Relaxed structures: InGaSSe

In InGaSSe, one S atom in 8 was replaced by N or P. All runs used one cell of 32 atoms, in which the atoms and the lattice relaxed.

InGaSSe (P-6m2), relaxed in PBE+D3(BJ) (VASP):
{"group": "P-6m2", "cell": {"a": 3.804, "c": 16.249}, "sites": [["Ga", "2h", "1/3", "2/3", 0.4245], ["In", "2g", 0, 0, 0.0855], ["S", "2g", 0, 0, 0.3638], ["Se", "2h", "1/3", "2/3", 0.1725]]}

N substituting for S in InGaSSe (P-6m2), 1 in 8, spin-polarized, relaxed in PBE+D3(BJ) (VASP):
{"group": "P3m1", "cell": {"a": 7.555, "c": 15.933}, "sites": [["Ga", "1c", "2/3", "1/3", 0.4182], ["Ga", "1c", "2/3", "1/3", 0.5723], ["Ga", "3d", 0.1451, 0.2901, 0.4164], ["Ga", "3d", 0.1648, 0.3297, 0.5719], ["In", "1a", 0, 0, 0.0883], ["In", "1a", 0, 0, 0.9142], ["In", "3d", 0.0003, 0.5002, 0.915], ["In", "3d", 0.0006, 0.5003, 0.0894], ["N", "1a", 0, 0, 0.3828], ["S", "1a", 0, 0, 0.6393], ["S", "3d", 0.0001, 0.5, 0.3632], ["S", "3d", 0.0014, 0.5007, 0.6341], ["Se", "1c", "2/3", "1/3", 0.1779], ["Se", "1c", "2/3", "1/3", 0.8256], ["Se", "3d", 0.1659, 0.3318, 0.1786], ["Se", "3d", 0.1669, 0.3339, 0.8252]]}

P substituting for S in InGaSSe (P-6m2), 1 in 8, spin-polarized, relaxed in PBE+D3(BJ) (VASP):
{"group": "P3m1", "cell": {"a": 7.637, "c": 15.975}, "sites": [["Ga", "1c", "2/3", "1/3", 0.4232], ["Ga", "1c", "2/3", "1/3", 0.5769], ["Ga", "3d", 0.1604, 0.3207, 0.4196], ["Ga", "3d", 0.1663, 0.3326, 0.5746], ["In", "1a", 0, 0, 0.0875], ["In", "1a", 0, 0, 0.9137], ["In", "3d", 0.0004, 0.5002, 0.9142], ["In", "3d", 0.0006, 0.5003, 0.0882], ["P", "1a", 0, 0, 0.3545], ["S", "1a", 0, 0, 0.6377], ["S", "3d", 0.0004, 0.5002, 0.6371], ["S", "3d", 0.0011, 0.5006, 0.3657], ["Se", "1c", "2/3", "1/3", 0.1756], ["Se", "1c", "2/3", "1/3", 0.8266], ["Se", "3d", 0.1661, 0.3322, 0.1759], ["Se", "3d", 0.1668, 0.3336, 0.8262]]}
